Relaxed structures: GeSi3

Biaxial strain was applied to GeSi3 in the (10-10) plane. Positive strain is tensile. The atoms and the rest of the lattice relaxed, so that the only stress is the imposed one.

GeSi3 (P3m1), relaxed in LDA (VASP):
{"group": "P3m1", "cell": {"a": 3.851, "c": 6.361}, "sites": [["Ge", "1a", 0, 0, 0.9366], ["Si", "1a", 0, 0, 0.5585], ["Si", "1c", "2/3", "1/3", 0.0674], ["Si", "1c", "2/3", "1/3", 0.4375]]}

GeSi3 (P3m1), relaxed in r2SCAN (GPAW):
{"group": "P3m1", "cell": {"a": 3.874, "c": 6.405}, "sites": [["Ge", "1a", 0, 0, 0.9367], ["Si", "1a", 0, 0, 0.5589], ["Si", "1c", "2/3", "1/3", 0.0671], ["Si", "1c", "2/3", "1/3", 0.4373]]}

GeSi3 (P3m1), -2% biaxial strain in the (10-10) plane, relaxed in PBE (GPAW):
{"group": "Cm", "cell": {"a": 6.824, "b": 3.825, "c": 6.316, "beta": 90.02}, "sites": [["Ge", "2a", 0.165, 0.5, 0.0625], ["Si", "2a", 0.1655, 0.5, 0.443], ["Si", "2a", 0.3347, 0, 0.9331], ["Si", "2a", 0.3349, 0, 0.5614]]}

GeSi3 (P3m1), -2% biaxial strain in the (10-10) plane, relaxed in LDA (CP2K):
{"group": "Cm", "cell": {"a": 6.695, "b": 3.75, "c": 6.199, "beta": 90.02}, "sites": [["Ge", "2a", 0.1649, 0.5, 0.0624], ["Si", "2a", 0.1653, 0.5, 0.4415], ["Si", "2a", 0.3348, 0, 0.9344], ["Si", "2a", 0.3351, 0, 0.5617]]}

GeSi3 (P3m1), -1% biaxial strain in the (10-10) plane, relaxed in PBE (GPAW):
{"group": "Cm", "cell": {"a": 6.791, "b": 3.864, "c": 6.381, "beta": 90.01}, "sites": [["Ge", "2a", 0.1659, 0.5, 0.0629], ["Si", "2a", 0.1661, 0.5, 0.4425], ["Si", "2a", 0.334, 0, 0.9326], ["Si", "2a", 0.3341, 0, 0.562]]}

GeSi3 (P3m1), -1% biaxial strain in the (10-10) plane, relaxed in LDA (CP2K):
{"group": "Cm", "cell": {"a": 6.658, "b": 3.788, "c": 6.262, "beta": 90.01}, "sites": [["Ge", "2a", 0.1658, 0.5, 0.0628], ["Si", "2a", 0.1661, 0.5, 0.4409], ["Si", "2a", 0.334, 0, 0.934], ["Si", "2a", 0.3341, 0, 0.5623]]}

GeSi3 (P3m1), +1% biaxial strain in the (10-10) plane, relaxed in PBE (GPAW):
{"group": "Cm", "cell": {"a": 6.732, "b": 3.942, "c": 6.51, "beta": 90.01}, "sites": [["Ge", "2a", 0.3326, 0, 0.0635], ["Si", "2a", 0.1673, 0.5, 0.9318], ["Si", "2a", 0.1674, 0.5, 0.5631], ["Si", "2a", 0.3328, 0, 0.4417]]}

GeSi3 (P3m1), +1% biaxial strain in the (10-10) plane, relaxed in LDA (CP2K):
{"group": "Cm", "cell": {"a": 6.599, "b": 3.865, "c": 6.389, "beta": 90.0}, "sites": [["Ge", "2a", 0.1674, 0.5, 0.9366], ["Si", "2a", 0.1673, 0.5, 0.5599], ["Si", "2a", 0.3326, 0, 0.4367], ["Si", "2a", 0.3327, 0, 0.0669]]}

GeSi3 (P3m1), +2% biaxial strain in the (10-10) plane, relaxed in PBE (GPAW):
{"group": "Cm", "cell": {"a": 6.706, "b": 3.981, "c": 6.574, "beta": 90.02}, "sites": [["Ge", "2a", 0.3319, 0, 0.0637], ["Si", "2a", 0.1679, 0.5, 0.9315], ["Si", "2a", 0.168, 0.5, 0.5635], ["Si", "2a", 0.3322, 0, 0.4414]]}

GeSi3 (P3m1), +2% biaxial strain in the (10-10) plane, relaxed in LDA (VASP):
{"group": "Cm", "cell": {"a": 6.609, "b": 3.928, "c": 6.487, "beta": 90.02}, "sites": [["Ge", "2a", 0.3317, 0, 0.064], ["Si", "2a", 0.168, 0.5, 0.9319], ["Si", "2a", 0.1682, 0.5, 0.5634], ["Si", "2a", 0.3321, 0, 0.4407]]}

GeSi3 (P3m1), +2% biaxial strain in the (10-10) plane, relaxed in r2SCAN (GPAW):
{"group": "Cm", "cell": {"a": 6.657, "b": 3.952, "c": 6.534, "beta": 90.02}, "sites": [["Ge", "2a", 0.3319, 0, 0.0638], ["Si", "2a", 0.1679, 0.5, 0.9322], ["Si", "2a", 0.168, 0.5, 0.5635], ["Si", "2a", 0.3322, 0, 0.4404]]}

GeSi3 (P3m1), +2% biaxial strain in the (10-10) plane, other dimensions held, relaxed in PBE (GPAW):
{"group": "Cm", "cell": {"a": 6.761, "b": 3.981, "c": 6.574, "beta": 90.0}, "sites": [["Ge", "2a", 0.3323, 0, 0.9366], ["Si", "2a", 0.1675, 0.5, 0.0683], ["Si", "2a", 0.1676, 0.5, 0.4367], ["Si", "2a", 0.3326, 0, 0.5584]]}
